Relaxed structures: Sr2SnO4

In Sr2SnO4, one O atom in 16 (site 3 of 3) was replaced by H, As or Br. All runs used one cell of 28 atoms, in which the atoms and the lattice relaxed.

H substituting for O (site 3 of 3) in Sr2SnO4 (P42/ncm), 1 in 16, relaxed in r2SCAN:
28
Lattice="5.8437 -0.0024 -0.0018 -0.0024 5.8437 -0.0018 -0.0037 -0.0037 12.5196" pbc="T T T"
O 1.183 4.106 1.008
O 4.659 1.736 1.059
Sr 1.367 1.537 1.257
Sr 4.458 4.288 1.255
O 2.932 0.009 2.772
Sn 1.455 4.378 3.015
Sn 4.389 1.466 3.135
O 0.008 0.015 3.188
O 2.936 2.929 3.187
O 0.006 2.929 3.546
Sr 1.555 1.396 4.936
Sr 4.317 4.475 4.934
O 4.082 1.159 5.206
H 1.741 4.664 5.341
O 1.218 1.708 7.335
O 4.629 4.139 7.333
Sr 4.45 1.527 7.543
Sr 1.347 4.27 7.695
O 2.906 5.829 9.041
Sn 1.455 1.449 9.379
O 2.912 2.917 9.377
Sn 4.37 4.376 9.377
O 5.837 5.832 9.375
O 0.004 2.927 9.703
Sr 4.3 1.377 11.209
Sr 1.539 4.462 11.197
O 1.699 1.209 11.411
O 4.13 4.62 11.41

H substituting for O (site 3 of 3) in Sr2SnO4 (P42/ncm), 1 in 16, relaxed in PBEsol:
28
Lattice="5.8552 -0.0024 -0.0018 -0.0024 5.8552 -0.0018 -0.0038 -0.0038 12.3639" pbc="T T T"
O 4.698 1.769 1.034
O 1.15 4.078 0.981
Sr 1.355 1.556 1.243
Sr 4.482 4.281 1.242
O 2.937 0.008 2.695
Sn 1.46 4.388 2.983
Sn 4.399 1.47 3.104
O 0.016 0.017 3.165
O 2.944 2.943 3.163
O 0.013 2.941 3.556
Sr 1.571 1.393 4.873
Sr 4.319 4.498 4.871
O 4.051 1.122 5.165
H 1.766 4.695 5.244
O 1.186 1.744 7.226
O 4.671 4.112 7.224
Sr 4.475 1.547 7.452
Sr 1.333 4.262 7.595
O 2.91 5.839 8.869
Sn 1.458 1.45 9.261
O 2.915 2.923 9.258
Sn 4.377 4.385 9.259
O -0.006 5.844 9.258
O 0.005 2.934 9.632
Sr 4.293 1.364 11.07
Sr 1.558 4.486 11.056
O 1.738 1.177 11.285
O 4.103 4.664 11.283

As substituting for O (site 3 of 3) in Sr2SnO4 (P42/ncm), 1 in 16, relaxed in r2SCAN:
28
Lattice="5.8372 -0.0079 -0.0203 -0.0079 5.8372 -0.0203 -0.0419 -0.0419 12.8798" pbc="T T T"
O 4.623 1.7 1.032
O 1.204 4.126 0.996
Sr 4.453 4.268 1.248
Sr 1.354 1.539 1.268
O 2.93 0.008 2.644
O 5.814 -0.016 3.037
O 2.907 2.891 3.037
Sn 1.481 4.403 2.962
Sn 4.366 1.444 3.079
O -0.008 2.914 3.396
Sr 1.522 1.619 5.113
Sr 4.533 4.437 5.093
O 4.172 1.25 5.17
As 1.653 4.575 5.493
Sr 4.376 1.454 7.733
O 1.174 1.646 7.678
O 4.56 4.089 7.658
Sr 1.271 4.193 8.221
O 2.866 5.789 9.387
Sn 1.401 1.392 9.722
O 2.873 2.844 9.729
Sn 4.307 4.316 9.702
O 5.759 5.787 9.708
O -0.033 2.89 10.057
Sr 4.251 1.328 11.542
Sr 1.498 4.42 11.575
O 1.633 1.169 11.746
O 4.084 4.548 11.726

As substituting for O (site 3 of 3) in Sr2SnO4 (P42/ncm), 1 in 16, relaxed in PBEsol:
28
Lattice="5.8483 -0.0109 -0.0199 -0.0109 5.8483 -0.0199 -0.0416 -0.0416 12.7241" pbc="T T T"
O 4.666 1.736 1.005
O 1.162 4.091 0.971
Sr 4.475 4.253 1.238
Sr 1.334 1.556 1.258
O 2.934 0.004 2.521
Sn 1.488 4.418 2.922
Sn 4.367 1.437 3.043
O 2.9 2.882 3.002
O 5.8 5.818 2.982
O -0.017 2.913 3.422
O 4.128 1.199 5.13
Sr 1.549 1.653 5.07
Sr 4.572 4.468 5.05
As 1.691 4.62 5.435
O 4.602 4.06 7.544
Sr 4.399 1.47 7.639
O 1.141 1.683 7.564
Sr 1.255 4.185 8.133
O 2.871 5.8 9.21
Sn 1.404 1.392 9.601
O 2.88 2.845 9.608
Sn 4.311 4.323 9.582
O 5.764 5.799 9.588
O -0.028 2.902 9.985
Sr 4.243 1.313 11.403
Sr 1.516 4.446 11.44
O 1.671 1.135 11.616
O 4.053 4.59 11.596

Br substituting for O (site 3 of 3) in Sr2SnO4 (P42/ncm), 1 in 16, relaxed in PBEsol:
28
Lattice="5.8803 0.0062 -0.038 0.0062 5.8803 -0.038 -0.0817 -0.0817 12.7821" pbc="T T T"
O 1.129 4.066 0.851
O 4.716 1.779 0.994
Sr 1.339 1.562 1.201
Sr 4.505 4.282 1.163
O 2.963 0.026 2.609
Sn 1.502 4.439 2.791
Sn 4.425 1.488 3.081
O 2.976 2.998 3.135
O 0.055 0.033 3.173
O 0.05 2.987 3.474
Sr 1.584 1.654 4.997
Sr 4.597 4.528 4.959
O 4.121 1.184 5.205
Br 1.755 4.692 5.603
O 4.622 4.032 7.532
O 1.088 1.678 7.57
Sr 4.406 1.469 7.656
Sr 1.172 4.109 8.199
O 2.83 5.767 9.195
Sn 1.364 1.339 9.616
O 2.845 2.814 9.637
Sn 4.282 4.308 9.578
O 5.758 5.789 9.599
O 5.794 2.857 9.986
Sr 4.219 1.282 11.414
Sr 1.497 4.434 11.41
O 1.652 1.078 11.649
O 4.021 4.596 11.611
